Relaxed structures: CdV2O6

In CdV2O6, a fraction x of the V atoms was replaced by Ta. Every composition used one cell of 9 atoms with 2 of these sites, and the atoms and the lattice relaxed.

CdV2O6 (C2/m), relaxed in optB88-vdW (SIESTA):
{"group": "C2/m", "cell": {"a": 9.446, "b": 3.562, "c": 6.978, "beta": 113.02}, "sites": [["Cd", "2a", 0, 0, 0], ["O", "4i", 0.0234, 0, 0.6934], ["O", "4i", 0.1695, 0.5, 0.1259], ["O", "4i", 0.1927, 0.5, 0.5615], ["V", "4i", 0.1824, 0, 0.6367]]}

CdTaVO6 (Cm), relaxed in optB88-vdW (SIESTA):
{"group": "Cm", "cell": {"a": 9.677, "b": 3.706, "c": 7.007, "beta": 114.4}, "sites": [["Cd", "2a", 0.4989, 0.5, 0.0009], ["O", "2a", 0.0116, 0, 0.6923], ["O", "2a", 0.1723, 0.5, 0.1275], ["O", "2a", 0.1946, 0.5, 0.5521], ["O", "2a", 0.3053, 0, 0.4277], ["O", "2a", 0.3394, 0, 0.8943], ["O", "2a", 0.4771, 0.5, 0.3094], ["Ta", "2a", 0.1812, 0, 0.6315], ["V", "2a", 0.3198, 0.5, 0.3643]]}

CdTa2O6 (C2/m), relaxed in optB88-vdW (SIESTA):
{"group": "C2/m", "cell": {"a": 9.997, "b": 3.808, "c": 7.057, "beta": 115.59}, "sites": [["Cd", "2a", 0, 0, 0], ["O", "4i", 0.0132, 0, 0.69], ["O", "4i", 0.1621, 0.5, 0.1075], ["O", "4i", 0.1987, 0.5, 0.5655], ["Ta", "4i", 0.1795, 0, 0.6326]]}
